Relaxed structures: CrPdOSe

Shear strain was applied to CrPdOSe between [010] and [100]. The strain is the decrease of the right angle between them, in hundredths of a radian. Indices refer to the conventional cell of the ordered crystal (Cm). Only the atoms relaxed in the strained cells.

CrPdOSe (Cm), +1.12% shear strain between [010] and [100], spin-polarized, relaxed in LDA (VASP):
8
Lattice="3.028 0.017 0 -0.0288 -5.1402 -0.0003 -1.5088 0.915 -6.9325" pbc="T T T"
Se 1.498 -4.223 -4.813
Se -0.002 -1.662 -4.813
Cr -0.018 -3.381 -3.126
Cr 1.511 -0.803 -3.126
O 1.493 -2.551 -2.244
O -0.006 0.011 -2.244
Pd 1.497 -2.57 -0.215
Pd -0.002 -0.008 -0.215

CrPdOSe (Cm), +2.25% shear strain between [010] and [100], spin-polarized, relaxed in LDA (VASP):
8
Lattice="3.028 0.0341 0 -0.0578 -5.1402 -0.0003 -1.5036 0.9064 -6.9325" pbc="T T T"
Se 1.482 -4.214 -4.813
Se -0.003 -1.661 -4.813
Cr -0.036 -3.381 -3.126
Cr 1.507 -0.794 -3.126
O 1.473 -2.542 -2.244
O -0.012 0.011 -2.244
Pd 1.48 -2.561 -0.215
Pd -0.005 -0.008 -0.215

CrPdOSe (Cm), +3.38% shear strain between [010] and [100], spin-polarized, relaxed in LDA (VASP):
8
Lattice="3.028 0.0512 0 -0.0869 -5.1402 -0.0003 -1.4984 0.8979 -6.9325" pbc="T T T"
Se 1.465 -4.206 -4.813
Se -0.005 -1.661 -4.813
Cr -0.053 -3.381 -3.126
Cr 1.504 -0.786 -3.126
O 1.452 -2.534 -2.244
O -0.018 0.011 -2.244
Pd 1.462 -2.553 -0.215
Pd -0.008 -0.008 -0.215
